Crystal record: Fe4CoNi (Amm2)

The starting structure is that of Fe (Im-3m), with 1/6 of the Fe replaced by Co and 1/6 of the Fe replaced by Ni in one ordered arrangement.

How was it computed?
The geometry is from PBE (420 eV cutoff) under symmetry constraints. Single-point runs followed with r2SCAN. Values from the machine-learned potential MACE-MPA-0 follow a separate relaxation.

Computing times, on virtual CPUs of a shared Intel Xeon (Granite Rapids) server
Method | k-points | One run
PBE | 13×9×13 | 2.1 min on 8 CPUs
r2SCAN | 13×9×13 | 2.8 min on 6 CPUs
MACE-MPA-0 | n/a | under 1 s on 1 CPU
One run is the wall time to compute the 6-atom cell from scratch, at fixed geometry with those k-points, plus any analysis of its bands, orbitals and charges, which differs between methods.

The density of states is a broadened average over interpolated bands, and can be 20% or more from the value at the Fermi level itself. Bulk Fe4CoNi was computed with parallel spins. At its relaxed geometry under PBE, the lower of two antiparallel starts ends about 60 meV per magnetic atom higher, and no other order was tried. The k-mesh alone can make changes of about 3% in the density of states, so its trend here is hardly resolved.

What does the calculation predict?
Property | PBE | MACE-MPA-0 | r2SCAN
Formation energy (eV/atom) | −0.003 | −0.003 | n/a
Spin moment per atom (μB) | 2.17 | n/a | 2.34
Volume per atom (Å³) | 11.61 | 11.75 | n/a
Bulk modulus (GPa) | n/a | 195 | n/a
Density of states at E_F (states/eV per atom) | 0.92 | n/a | 0.68

It has no band gap in PBE, and the states at the Fermi level are mainly Fe d and Ni d.

What is known of its stability?
At 0 K, MACE-MPA-0 finds no imaginary vibration in a supercell of 24 atoms.

Where are the atoms?
The crystal is orthorhombic, Amm2 (No. 38), with a = 4.010 Å, b = 2.901 Å, c = 11.973 Å. Its sites are Fe 2a (0, 0, 0.0003), 2a (0, 0, 0.6650), 2b (1/2, 0, 0.5001), 2b (1/2, 0, 0.8334); Co 2b (1/2, 0, 0.1688); Ni 2a (0, 0, 0.3323).